Monoclinic NbWN2Cl2 from first principles

This crystal was modelled from NbWN2I2 (Cm; itself made from NbS2 by substitution) by replacing I by Cl.

Structure relaxed by PBE+D3(BJ) in the program VASP.

Computing times, on virtual CPUs of a shared server
Method | k-points | One run
PBE+D3(BJ) (VASP) | 14×8×14 | 3 min on 6 CPUs
r2SCAN+rVV10 (VASP) | 14×8×14 | 5.9 min on 12 CPUs
One run is the wall time to compute the 6-atom cell from scratch, at fixed geometry with those k-points, plus any analysis of its bands, orbitals and charges, which differs between methods.

The density of states is a broadened average over interpolated bands, and can be 20% or more from the value at the Fermi level itself.

Property | PBE+D3(BJ)
Formation energy (eV/atom) | −0.569
Volume per atom (Å³) | 15.08
Density of states at E_F (states/eV per atom) | 0.30

It has no band gap in PBE+D3(BJ). Local-orbital vdW-DF in the program SIESTA disagrees on the volume per atom, giving 17.03 Å³.

The crystal is monoclinic (Cm). Its primitive cell in JSON:
{"lattice_angstrom": [[0.0, 3.0766, 0.0], [-0.7947, 0.0, 5.2745], [5.5794, -1.5383, -0.0323]], "species": ["N", "N", "Nb", "Cl", "Cl", "W"], "fractional": [[0.113, 0.3865, 0.2259], [0.6174, 0.8592, 0.2348], [0.0262, 0.007, 0.0524], [0.8581, 0.286, 0.7162], [0.3618, 0.7853, 0.7235], [0.5256, 0.51, 0.0512]]}